Relaxed structures: Fe3Ni4Ga

One point defect at a time was put into Fe3Ni4Ga: Ga-on-Fe antisite (next to 4 Ga and 8 Ni); Ga vacancy; Ni-on-Ga antisite. The perfect cell has 32 atoms. Its lattice was held, and the atoms relaxed.

Fe3Ni4Ga (I4/mmm), spin-polarized, relaxed in r2SCAN:
{"group": "I4/mmm", "cell": {"a": 3.626, "c": 13.889}, "sites": [["Fe", "2a", 0, 0, 0], ["Fe", "4e", 0, 0, 0.2518], ["Ga", "2b", 0, 0, 0.5], ["Ni", "8g", 0, 0.5, 0.1238]]}

A neutral Ga-on-Fe antisite (next to 4 Ga and 8 Ni) in Fe3Ni4Ga (I4/mmm), 32-atom cell, spin-polarized, relaxed in r2SCAN:
{"group": "C2/m", "cell": {"a": 10.257, "b": 10.257, "c": 7.403, "beta": 110.27}, "sites": [["Fe", "2b", 0, 0.5, 0], ["Fe", "4e", 0.25, 0.25, 0], ["Fe", "4i", 0.1255, 0, 0.5019], ["Fe", "4i", 0.1259, 0.5, 0.5042], ["Fe", "8j", 0.1243, 0.2501, 0.4974], ["Ga", "2a", 0, 0, 0], ["Ga", "4g", 0, 0.2535, 0], ["Ga", "4i", 0.2465, 0.5, 0.0003], ["Ni", "8j", 0.0627, 0.3752, 0.7514], ["Ni", "8j", 0.064, 0.1256, 0.7529], ["Ni", "8j", 0.1872, 0.3752, 0.2494], ["Ni", "8j", 0.1873, 0.1257, 0.2464]]}

A neutral Ga-on-Fe antisite (next to 4 Ga and 8 Ni) in Fe3Ni4Ga (I4/mmm), 32-atom cell, spin-polarized, relaxed in PBEsol:
{"group": "C2/m", "cell": {"a": 9.979, "b": 9.979, "c": 7.485, "beta": 109.47}, "sites": [["Fe", "2b", 0, 0.5, 0], ["Fe", "4e", 0.25, 0.25, 0], ["Fe", "4i", 0.1251, 0, 0.5018], ["Fe", "4i", 0.1267, 0.5, 0.5053], ["Fe", "8j", 0.1242, 0.2495, 0.4967], ["Ga", "2a", 0, 0, 0], ["Ga", "4g", 0, 0.2571, 0], ["Ga", "4i", 0.2429, 0.5, 0.0001], ["Ni", "8j", 0.0608, 0.3752, 0.7449], ["Ni", "8j", 0.0634, 0.1259, 0.749], ["Ni", "8j", 0.1885, 0.1261, 0.2504], ["Ni", "8j", 0.1888, 0.3754, 0.2557]]}

A neutral Ga vacancy in Fe3Ni4Ga (I4/mmm), 32-atom cell, spin-polarized, relaxed in r2SCAN:
{"group": "C2/m", "cell": {"a": 10.257, "b": 10.257, "c": 7.403, "beta": 110.27}, "sites": [["Fe", "4g", 0, 0.2328, 0], ["Fe", "4i", 0.1219, 0.5, 0.4937], ["Fe", "4i", 0.1267, 0, 0.4987], ["Fe", "4i", 0.2326, 0, 0.9994], ["Fe", "8j", 0.1261, 0.2518, 0.5037], ["Ga", "2b", 0, 0.5, 0], ["Ga", "4e", 0.25, 0.25, 0], ["Ni", "8j", 0.0603, 0.1236, 0.7481], ["Ni", "8j", 0.0649, 0.375, 0.7579], ["Ni", "8j", 0.1853, 0.3746, 0.2416], ["Ni", "8j", 0.1864, 0.1232, 0.2513]]}

A neutral Ga vacancy in Fe3Ni4Ga (I4/mmm), 32-atom cell, spin-polarized, relaxed in PBEsol:
{"group": "C2/m", "cell": {"a": 9.979, "b": 9.979, "c": 7.485, "beta": 109.47}, "sites": [["Fe", "4g", 0, 0.2329, 0], ["Fe", "4i", 0.1229, 0.5, 0.4938], ["Fe", "4i", 0.1248, 0, 0.4969], ["Fe", "4i", 0.2328, 0, 0.9998], ["Fe", "8j", 0.1262, 0.2506, 0.5047], ["Ga", "2b", 0, 0.5, 0], ["Ga", "4e", 0.25, 0.25, 0], ["Ni", "8j", 0.0599, 0.1233, 0.7475], ["Ni", "8j", 0.0635, 0.3748, 0.7523], ["Ni", "8j", 0.1866, 0.1231, 0.2528], ["Ni", "8j", 0.187, 0.3745, 0.2473]]}

A neutral Ni-on-Ga antisite in Fe3Ni4Ga (I4/mmm), 32-atom cell, spin-polarized, relaxed in r2SCAN:
{"group": "C2/m", "cell": {"a": 10.257, "b": 10.257, "c": 7.403, "beta": 110.27}, "sites": [["Fe", "4g", 0, 0.2424, 0], ["Fe", "4i", 0.1233, 0.5, 0.4951], ["Fe", "4i", 0.1257, 0, 0.5005], ["Fe", "4i", 0.2423, 0, 0.9997], ["Fe", "8j", 0.126, 0.2505, 0.5036], ["Ga", "2b", 0, 0.5, 0], ["Ga", "4e", 0.25, 0.25, 0], ["Ni", "2a", 0, 0, 0], ["Ni", "8j", 0.0609, 0.1234, 0.7512], ["Ni", "8j", 0.0638, 0.3751, 0.7548], ["Ni", "8j", 0.1856, 0.1232, 0.2489], ["Ni", "8j", 0.1861, 0.3748, 0.2447]]}

A neutral Ni-on-Ga antisite in Fe3Ni4Ga (I4/mmm), 32-atom cell, spin-polarized, relaxed in PBEsol:
{"group": "C2/m", "cell": {"a": 9.979, "b": 9.979, "c": 7.485, "beta": 109.47}, "sites": [["Fe", "4g", 0, 0.2444, 0], ["Fe", "4i", 0.1242, 0.5, 0.4958], ["Fe", "4i", 0.1242, 0, 0.4977], ["Fe", "4i", 0.2442, 0, 0], ["Fe", "8j", 0.1259, 0.2499, 0.5037], ["Ga", "2b", 0, 0.5, 0], ["Ga", "4e", 0.25, 0.25, 0], ["Ni", "2a", 0, 0, 0], ["Ni", "8j", 0.0608, 0.1238, 0.7485], ["Ni", "8j", 0.0622, 0.375, 0.7485], ["Ni", "8j", 0.1868, 0.1237, 0.2519], ["Ni", "8j", 0.1879, 0.3749, 0.2512]]}
